Relaxed structures: CH4N2Se

Hydrostatic pressure was applied to CH4N2Se. The atoms and the lattice relaxed at each pressure.

CH4N2Se (P4/nmm), relaxed in HSE06+D3 (VASP):
{"group": "P4/nmm", "origin": 2, "cell": {"a": 5.587, "c": 6.259}, "sites": [["C", "2c", 0.25, 0.25, 0.618], ["H", "8i", 0.099, 0.75, 0.094], ["N", "2a", 0.25, 0.75, 0], ["N", "2c", 0.25, 0.25, 0.8069], ["Se", "2c", 0.25, 0.25, 0.337]]}

CH4N2Se (P4/nmm), at 0.5 GPa, relaxed in HSE06+D3 (VASP):
{"group": "P4/nmm", "origin": 2, "cell": {"a": 5.526, "c": 6.237}, "sites": [["C", "2c", 0.25, 0.25, 0.6166], ["H", "8i", 0.0973, 0.75, 0.0943], ["N", "2a", 0.25, 0.75, 0], ["N", "2c", 0.25, 0.25, 0.8061], ["Se", "2c", 0.25, 0.25, 0.335]]}

CH4N2Se (P4/nmm), at 0.5 GPa, relaxed in rev-vdW-DF2 (VASP):
{"group": "P4/nmm", "origin": 2, "cell": {"a": 5.469, "c": 6.254}, "sites": [["C", "2c", 0.25, 0.25, 0.614], ["H", "8i", 0.0935, 0.75, 0.0952], ["N", "2a", 0.25, 0.75, 0], ["N", "2c", 0.25, 0.25, 0.8054], ["Se", "2c", 0.25, 0.25, 0.3314]]}

CH4N2Se (P4/nmm), at 0.5 GPa, relaxed in r2SCAN+D3(BJ) (VASP):
{"group": "P4/nmm", "origin": 2, "cell": {"a": 5.434, "c": 6.221}, "sites": [["C", "2c", 0.25, 0.25, 0.6124], ["H", "8i", 0.0942, 0.75, 0.0949], ["N", "2a", 0.25, 0.75, 0], ["N", "2c", 0.25, 0.25, 0.8037], ["Se", "2c", 0.25, 0.25, 0.3307]]}

CH4N2Se (P4/nmm), at 1 GPa, relaxed in HSE06+D3 (VASP):
{"group": "P4/nmm", "origin": 2, "cell": {"a": 5.469, "c": 6.222}, "sites": [["C", "2c", 0.25, 0.25, 0.6156], ["H", "8i", 0.0958, 0.75, 0.0947], ["N", "2a", 0.25, 0.75, 0], ["N", "2c", 0.25, 0.25, 0.8056], ["Se", "2c", 0.25, 0.25, 0.3338]]}

CH4N2Se (P4/nmm), at 1 GPa, relaxed in rev-vdW-DF2 (VASP):
{"group": "P4/nmm", "origin": 2, "cell": {"a": 5.413, "c": 6.248}, "sites": [["C", "2c", 0.25, 0.25, 0.6125], ["H", "8i", 0.0919, 0.75, 0.0954], ["N", "2a", 0.25, 0.75, 0], ["N", "2c", 0.25, 0.25, 0.804], ["Se", "2c", 0.25, 0.25, 0.3301]]}

CH4N2Se (P4/nmm), at 1 GPa, relaxed in r2SCAN+D3(BJ) (VASP):
{"group": "P4/nmm", "origin": 2, "cell": {"a": 5.381, "c": 6.217}, "sites": [["C", "2c", 0.25, 0.25, 0.6109], ["H", "8i", 0.0927, 0.75, 0.095], ["N", "2a", 0.25, 0.75, 0], ["N", "2c", 0.25, 0.25, 0.8023], ["Se", "2c", 0.25, 0.25, 0.3294]]}

CH4N2Se (P4/nmm), at 2 GPa, relaxed in HSE06+D3 (VASP):
{"group": "P4/nmm", "origin": 2, "cell": {"a": 5.368, "c": 6.206}, "sites": [["C", "2c", 0.25, 0.25, 0.6129], ["H", "8i", 0.093, 0.75, 0.095], ["N", "2a", 0.25, 0.75, 0], ["N", "2c", 0.25, 0.25, 0.8034], ["Se", "2c", 0.25, 0.25, 0.3312]]}

CH4N2Se (P4/nmm), at 2 GPa, relaxed in rev-vdW-DF2 (VASP):
{"group": "P4/nmm", "origin": 2, "cell": {"a": 5.305, "c": 6.253}, "sites": [["C", "2c", 0.25, 0.25, 0.6101], ["H", "8i", 0.0887, 0.75, 0.0955], ["N", "2a", 0.25, 0.75, 0], ["N", "2c", 0.25, 0.25, 0.8015], ["Se", "2c", 0.25, 0.25, 0.3288]]}

CH4N2Se (P4/nmm), at 2 GPa, relaxed in r2SCAN+D3(BJ) (VASP):
{"group": "P4/nmm", "origin": 2, "cell": {"a": 5.282, "c": 6.217}, "sites": [["C", "2c", 0.25, 0.25, 0.6089], ["H", "8i", 0.0898, 0.75, 0.0952], ["N", "2a", 0.25, 0.75, 0], ["N", "2c", 0.25, 0.25, 0.8003], ["Se", "2c", 0.25, 0.25, 0.3283]]}
